V2Mn2Fe11Ge5 (R-3m)

The starting structure is that of Mn4Co11Ge5 (R-3m), with the Mn on one of its sites replaced by V, and Co replaced by Fe.

VASP relaxed the atoms and the lattice in PBE, with PBE PAW potentials (V_pv, Mn_pv, Fe_pv, Ge_d), a 520 eV cutoff, Gaussian smearing of 0.1 eV and 7×7×7 k-points along the computed cell's own vectors. The spins are collinear and spin–orbit coupling is left out, so no moment has an orbital part. An atom's moment is the part within a sphere round it, so the atoms' moments needn't add up to the cell's. In a test, such moments on V to Ni lay typically 0.2 to 0.4 μB from measured ordered moments. In a test, a search of spin orders like the one below ended with antiparallel spins for three in four known antiferromagnets, and with parallel ones for seven in eight ferromagnets.

Computing times, on virtual CPUs of a shared server
Method | k-points | Work | Runs | Total CPU time
PBE (VASP) | 7×7×7 | 1 cell of 20 atoms, relaxed | 5 | 33 h
A total includes any relaxation, mostly from another method's geometry, and further runs for band edges, spin states, other properties or references, whose cells and meshes can differ.

The PBE formation energy is against the pure elements, each relaxed by the same method, and has no fitted corrections. In a test on known compounds, such values lay typically 0.05 eV per atom from measured enthalpies, and over 0.18 in one case of ten. It doesn't show whether the crystal is stable against other compounds.

The crystal is trigonal, R-3m (No. 166, hexagonal axes), with a = 4.036 Å, c = 49.403 Å. These and the sites are of the conventional cell, and the computed one has 20 atoms.

Element | Site | Position | Spin moment in PBE (μB)
V | 6c | 0, 0, 0.3998 | −0.13
Mn | 6c | 0, 0, 0.1995 | 2.66
Fe | 6c | 0, 0, 1/4 | −0.17
Fe | 6c | 0, 0, 0.4492 | 0.07
Fe | 6c | 0, 0, 0.1498 | 0.68
Fe | 6c | 0, 0, 0.3506 | 1.16
Fe | 6c | 0, 0, 0.0511 | 0.52
Fe | 3a | 0, 0, 0 | 2.73
Ge | 6c | 0, 0, 0.1007 | −0.01
Ge | 3b | 0, 0, 1/2 | −0.04
Ge | 6c | 0, 0, 0.3002 | −0.03

Property | Method and value
Net spin moment of the 20-atom cell | PBE gives 12.10 μB
Formation energy | PBE gives −0.173 eV/atom
Volume | PBE gives 11.61 Å³ per atom

In PBE the state given has antiparallel spins that don't cancel, and no gap or one of under 0.1 eV. Its spins started with sizes of 2.5 μB on V, 4 μB on Mn and 3 μB on Fe. The crystal was first relaxed from a start with parallel spins, and two other patterns of signs were then tried at that geometry. The first state is the one given. The nearest other had antiparallel spins that don't cancel, with a net moment of 1.13 μB for this cell, and lay 4 meV per atom of Fe or Mn above it. So small a difference leaves the true order open. The relaxation kept the symmetry of the atoms and their starting spins. Any distortions of under 0.02 Å were then averaged out.